Relaxed structures: KTlSe2

In KTlSe2, one Tl atom in 8 was replaced by In, Hg or Pb. All runs used one cell of 32 atoms, in which the atoms and the lattice relaxed.

KTlSe2 (I4/mcm), relaxed in r2SCAN+rVV10:
{"group": "I4/mcm", "cell": {"a": 8.025, "c": 7.075}, "sites": [["K", "4a", 0, 0, 0.25], ["Se", "8h", 0.1789, 0.3211, 0], ["Tl", "4b", 0, 0.5, 0.25]]}

KTlSe2 (I4/mcm), relaxed in HISS:
{"group": "I4/mcm", "cell": {"a": 8.148, "c": 7.086}, "sites": [["K", "4a", 0, 0, 0.25], ["Se", "8h", 0.1719, 0.3281, 0], ["Tl", "4b", 0, 0.5, 0.25]]}

In substituting for Tl in KTlSe2 (I4/mcm), 1 in 8, relaxed in r2SCAN:
{"group": "I-4m2", "cell": {"a": 11.515, "c": 14.227}, "sites": [["In", "2b", 0, 0, 0.5], ["K", "8g", 0.2495, 0.2495, 0], ["K", "8h", 0.2493, 0.2507, 0.25], ["Se", "8i", 0, 0.1732, 0.3799], ["Se", "8i", 0, 0.1753, 0.874], ["Se", "8i", 0, 0.3239, 0.625], ["Se", "8i", 0, 0.324, 0.125], ["Tl", "2a", 0, 0, 0], ["Tl", "2c", 0, 0.5, 0.25], ["Tl", "2d", 0, 0.5, 0.75], ["Tl", "4e", 0, 0, 0.2519], ["Tl", "4f", 0, 0.5, 0.5002]]}

In substituting for Tl in KTlSe2 (I4/mcm), 1 in 8, relaxed in PBEsol:
{"group": "I-4m2", "cell": {"a": 11.341, "c": 14.065}, "sites": [["In", "2b", 0, 0, 0.5], ["K", "8g", 0.2494, 0.2494, 0], ["K", "8h", 0.2492, 0.2508, 0.25], ["Se", "8i", 0, 0.1766, 0.3798], ["Se", "8i", 0, 0.1786, 0.874], ["Se", "8i", 0, 0.3205, 0.625], ["Se", "8i", 0, 0.3207, 0.1249], ["Tl", "2a", 0, 0, 0], ["Tl", "2c", 0, 0.5, 0.25], ["Tl", "2d", 0, 0.5, 0.75], ["Tl", "4e", 0, 0, 0.2519], ["Tl", "4f", 0, 0.5, 0.5002]]}

In substituting for Tl in KTlSe2 (I4/mcm), 1 in 8, relaxed in HISS:
{"group": "I-4m2", "cell": {"a": 11.523, "c": 14.134}, "sites": [["In", "2b", 0, 0, 0.5], ["K", "8g", 0.2495, 0.2495, 0], ["K", "8h", 0.2494, 0.2506, 0.25], ["Se", "8i", 0, 0.1701, 0.3791], ["Se", "8i", 0, 0.1714, 0.874], ["Se", "8i", 0, 0.3278, 0.625], ["Se", "8i", 0, 0.3279, 0.125], ["Tl", "2a", 0, 0, 0], ["Tl", "2c", 0, 0.5, 0.25], ["Tl", "2d", 0, 0.5, 0.75], ["Tl", "4e", 0, 0, 0.2519], ["Tl", "4f", 0, 0.5, 0.5001]]}

In substituting for Tl in KTlSe2 (I4/mcm), 1 in 8, relaxed in HSE06:
{"group": "I-4m2", "cell": {"a": 11.609, "c": 14.234}, "sites": [["In", "2b", 0, 0, 0.5], ["K", "8g", 0.2497, 0.2497, 0], ["K", "8h", 0.2494, 0.2506, 0.25], ["Se", "8i", 0, 0.1703, 0.3793], ["Se", "8i", 0, 0.1718, 0.874], ["Se", "8i", 0, 0.3274, 0.625], ["Se", "8i", 0, 0.3275, 0.125], ["Tl", "2a", 0, 0, 0], ["Tl", "2c", 0, 0.5, 0.25], ["Tl", "2d", 0, 0.5, 0.75], ["Tl", "4e", 0, 0, 0.2519], ["Tl", "4f", 0, 0.5, 0.5001]]}

Hg substituting for Tl in KTlSe2 (I4/mcm), 1 in 8, relaxed in r2SCAN:
{"group": "I-4m2", "cell": {"a": 11.445, "c": 14.368}, "sites": [["Hg", "2b", 0, 0, 0.5], ["K", "8g", 0.2456, 0.2456, 0.5], ["K", "8h", 0.2495, 0.2505, 0.25], ["Se", "8i", 0, 0.1745, 0.373], ["Se", "8i", 0, 0.1764, 0.876], ["Se", "8i", 0, 0.3238, 0.6259], ["Se", "8i", 0, 0.325, 0.1243], ["Tl", "2a", 0, 0, 0], ["Tl", "2c", 0, 0.5, 0.25], ["Tl", "2d", 0, 0.5, 0.75], ["Tl", "4e", 0, 0, 0.2496], ["Tl", "4f", 0, 0.5, 0.5013]]}

Hg substituting for Tl in KTlSe2 (I4/mcm), 1 in 8, relaxed in PBEsol:
{"group": "I-4m2", "cell": {"a": 11.268, "c": 14.21}, "sites": [["Hg", "2b", 0, 0, 0.5], ["K", "8g", 0.2457, 0.2457, 0.5], ["K", "8h", 0.2494, 0.2506, 0.25], ["Se", "8i", 0, 0.1774, 0.3735], ["Se", "8i", 0, 0.1797, 0.876], ["Se", "8i", 0, 0.3203, 0.6262], ["Se", "8i", 0, 0.3218, 0.1241], ["Tl", "2a", 0, 0, 0], ["Tl", "2c", 0, 0.5, 0.25], ["Tl", "2d", 0, 0.5, 0.75], ["Tl", "4e", 0, 0, 0.2498], ["Tl", "4f", 0, 0.5, 0.5015]]}

Hg substituting for Tl in KTlSe2 (I4/mcm), 1 in 8, relaxed in HSE06:
{"group": "I-4m2", "cell": {"a": 11.544, "c": 14.381}, "sites": [["Hg", "2b", 0, 0, 0.5], ["K", "8g", 0.2454, 0.2454, 0.5], ["K", "8h", 0.2497, 0.2503, 0.25], ["Se", "8i", 0, 0.1706, 0.3724], ["Se", "8i", 0, 0.1732, 0.8763], ["Se", "8i", 0, 0.3274, 0.6258], ["Se", "8i", 0, 0.3287, 0.1244], ["Tl", "2a", 0, 0, 0], ["Tl", "2c", 0, 0.5, 0.25], ["Tl", "2d", 0, 0.5, 0.75], ["Tl", "4e", 0, 0, 0.2485], ["Tl", "4f", 0, 0.5, 0.5013]]}

Pb substituting for Tl in KTlSe2 (I4/mcm), 1 in 8, relaxed in r2SCAN:
{"group": "I-4m2", "cell": {"a": 11.523, "c": 14.302}, "sites": [["K", "8g", 0.2485, 0.2485, 0], ["K", "8h", 0.2494, 0.2506, 0.75], ["Pb", "2b", 0, 0, 0.5], ["Se", "8i", 0, 0.176, 0.8754], ["Se", "8i", 0, 0.1819, 0.3684], ["Se", "8i", 0, 0.3239, 0.6249], ["Se", "8i", 0, 0.324, 0.1256], ["Tl", "2a", 0, 0, 0], ["Tl", "2c", 0, 0.5, 0.25], ["Tl", "2d", 0, 0.5, 0.75], ["Tl", "4e", 0, 0, 0.2491], ["Tl", "4f", 0, 0.5, 0.0006]]}

Pb substituting for Tl in KTlSe2 (I4/mcm), 1 in 8, relaxed in PBEsol:
{"group": "I-4m2", "cell": {"a": 11.348, "c": 14.123}, "sites": [["K", "8g", 0.2486, 0.2486, 0], ["K", "8h", 0.2491, 0.2509, 0.75], ["Pb", "2b", 0, 0, 0.5], ["Se", "8i", 0, 0.1794, 0.8753], ["Se", "8i", 0, 0.1854, 0.3684], ["Se", "8i", 0, 0.3203, 0.1262], ["Se", "8i", 0, 0.3205, 0.6249], ["Tl", "2a", 0, 0, 0], ["Tl", "2c", 0, 0.5, 0.25], ["Tl", "2d", 0, 0.5, 0.75], ["Tl", "4e", 0, 0, 0.2493], ["Tl", "4f", 0, 0.5, 0.0009]]}

Pb substituting for Tl in KTlSe2 (I4/mcm), 1 in 8, relaxed in r2SCAN+rVV10:
{"group": "I-4m2", "cell": {"a": 11.356, "c": 14.182}, "sites": [["K", "8g", 0.2487, 0.2487, 0], ["K", "8h", 0.2492, 0.2508, 0.75], ["Pb", "2b", 0, 0, 0.5], ["Se", "8i", 0, 0.179, 0.8753], ["Se", "8i", 0, 0.185, 0.3685], ["Se", "8i", 0, 0.3209, 0.6249], ["Se", "8i", 0, 0.3209, 0.1257], ["Tl", "2a", 0, 0, 0], ["Tl", "2c", 0, 0.5, 0.25], ["Tl", "2d", 0, 0.5, 0.75], ["Tl", "4e", 0, 0, 0.2493], ["Tl", "4f", 0, 0.5, 0.0006]]}

Pb substituting for Tl in KTlSe2 (I4/mcm), 1 in 8, relaxed in HSE06:
{"group": "I-4m2", "cell": {"a": 11.617, "c": 14.309}, "sites": [["K", "8g", 0.248, 0.248, 0], ["K", "8h", 0.2497, 0.2503, 0.75], ["Pb", "2b", 0, 0, 0.5], ["Se", "8i", 0, 0.1724, 0.8755], ["Se", "8i", 0, 0.1787, 0.3679], ["Se", "8i", 0, 0.3277, 0.6248], ["Se", "8i", 0, 0.3277, 0.1255], ["Tl", "2a", 0, 0, 0], ["Tl", "2c", 0, 0.5, 0.25], ["Tl", "2d", 0, 0.5, 0.75], ["Tl", "4e", 0, 0, 0.249], ["Tl", "4f", 0, 0.5, 0.0006]]}
